Relaxed structures: Mn2PdZn

Biaxial strain was applied to Mn2PdZn in the (001) plane. Positive strain is tensile. The atoms and the rest of the lattice relaxed, so that the only stress is the imposed one.

Mn2PdZn (P4/mmm), -1.2% biaxial strain in the (001) plane, spin-polarized, not the ground state, relaxed in PBE:
{"group": "P4/mmm", "cell": {"a": 3.084, "c": 6.145}, "sites": [["Mn", "2g", 0, 0, 0.2451], ["Pd", "1d", 0.5, 0.5, 0.5], ["Zn", "1c", 0.5, 0.5, 0]]}

Mn2PdZn (P4/mmm), +1.2% biaxial strain in the (001) plane, spin-polarized, not the ground state, relaxed in PBE:
{"group": "P4/mmm", "cell": {"a": 3.159, "c": 5.922}, "sites": [["Mn", "2g", 0, 0, 0.2454], ["Pd", "1d", 0.5, 0.5, 0.5], ["Zn", "1c", 0.5, 0.5, 0]]}

Mn2PdZn (P4/mmm), +2.4% biaxial strain in the (001) plane, spin-polarized, not the ground state, relaxed in PBE:
{"group": "P4/mmm", "cell": {"a": 3.196, "c": 5.837}, "sites": [["Mn", "2g", 0, 0, 0.2457], ["Pd", "1d", 0.5, 0.5, 0.5], ["Zn", "1c", 0.5, 0.5, 0]]}

Mn2PdZn (P4/mmm), +2.4% biaxial strain in the (001) plane, other dimensions held, spin-polarized, not the ground state, relaxed in PBE:
{"group": "P4/mmm", "cell": {"a": 3.196, "c": 6.023}, "sites": [["Mn", "2g", 0, 0, 0.2472], ["Pd", "1d", 0.5, 0.5, 0.5], ["Zn", "1c", 0.5, 0.5, 0]]}
